SnAsS3 (R-3)

SnAsS3 was built from SnPS3 (R-3) by replacing P by As.

r2SCAN+rVV10: meta-GGA DFT (VASP), gave the structure
HSE06: hybrid DFT (VASP), at the r2SCAN+rVV10 geometry
rev-vdW-DF2: plane-wave DFT (VASP), relaxed for itself

Computing times, on virtual CPUs of a shared Intel Xeon server
Method | k-points | One run
r2SCAN+rVV10 (VASP) | 6×6×6 | not given
rev-vdW-DF2 (VASP) | 6×6×6 | not given
r2SCAN-L (VASP) | 6×6×6 | not given
TASK (GPAW) | 6×6×6 | 5.8 min on 4 CPUs
TPSSh (VASP) | 3×3×3 | not given
HSE06 (VASP) | 4×4×4 | not given
One run is the wall time to compute the 10-atom cell from scratch, at fixed geometry with those k-points, plus any analysis of its bands, orbitals and charges, which differs between methods. Semilocal runs correct the energies, forces and stresses of TPSSh (VASP) for a coarse k-mesh, and a single run's time leaves them out.

The formation energy's elemental references include the S8 molecule.

Band gap (eV): r2SCAN+rVV10 gives 1.04, HSE06 gives 1.51, rev-vdW-DF2 gives 0.65
Formation energy (eV/atom): r2SCAN+rVV10 gives −0.219, rev-vdW-DF2 gives −0.230
Volume per atom (Å³): r2SCAN+rVV10 gives 25.44, rev-vdW-DF2 gives 25.39
Harmonic-mean electron mass (m_e): r2SCAN+rVV10 gives 0.463, rev-vdW-DF2 gives 0.443
Harmonic-mean hole mass (m_e): r2SCAN+rVV10 gives 0.72, rev-vdW-DF2 gives 0.73

In r2SCAN+rVV10 the gap is indirect; the valence edge is mainly S p; the conduction edge is mainly S p and Sn p. TASK in the program GPAW disagrees on the harmonic-mean electron mass, giving 0.778 m_e.

The crystal is trigonal (R-3). Its primitive cell in extended XYZ format, in Å:
10
Lattice="3.3501 1.9342 6.5442 -3.3501 1.9342 6.5442 0 -3.8684 6.5442" pbc="T T T"
As 0 0 11.034
As 0 0 8.599
S 2.069 0.337 8.052
S -2.069 -0.337 11.581
S -0.743 -1.96 8.052
S 0.743 1.96 11.581
S -1.326 1.623 8.052
S 1.326 -1.623 11.581
Sn 0 0 16.097
Sn 0 0 3.535

Sn has 6 S at 2.88 to 3.01 Å.